Relaxed structures: PtNi3Ge2

In PtNi3Ge2, every Pt atom was replaced by Ru or Pd. Each began in the structure of PtNi3Ge2, and the atoms and the lattice relaxed within its symmetry.

PtNi3Ge2 (P4mm), relaxed in LDA (VASP):
{"group": "P4mm", "cell": {"a": 3.533, "c": 6.04}, "sites": [["Ge", "1a", 0, 0, 0.6135], ["Ge", "1b", 0.5, 0.5, 0.1037], ["Ni", "1a", 0, 0, 0.0021], ["Ni", "2c", 0, 0.5, 0.3508], ["Pt", "1b", 0.5, 0.5, 0.7106]]}

RuNi3Ge2 (P4mm), relaxed in PBEsol (our DFT code):
{"group": "P4mm", "cell": {"a": 3.479, "c": 6.136}, "sites": [["Ge", "1a", 0, 0, 0.6167], ["Ge", "1b", 0.5, 0.5, 0.0961], ["Ni", "1a", 0, 0, 0.0044], ["Ni", "2c", 0, 0.5, 0.3514], ["Ru", "1b", 0.5, 0.5, 0.7113]]}

RuNi3Ge2 (P4mm), relaxed in LDA (VASP):
{"group": "P4mm", "cell": {"a": 3.457, "c": 6.102}, "sites": [["Ge", "1a", 0, 0, 0.6164], ["Ge", "1b", 0.5, 0.5, 0.0963], ["Ni", "1a", 0, 0, 0.0048], ["Ni", "2c", 0, 0.5, 0.3513], ["Ru", "1b", 0.5, 0.5, 0.7114]]}

PdNi3Ge2 (P4mm), relaxed in LDA (VASP):
{"group": "P4mm", "cell": {"a": 3.509, "c": 6.058}, "sites": [["Ge", "1a", 0, 0, 0.6119], ["Ge", "1b", 0.5, 0.5, 0.1026], ["Ni", "1a", 0, 0, 0.0019], ["Ni", "2c", 0, 0.5, 0.3512], ["Pd", "1b", 0.5, 0.5, 0.7125]]}
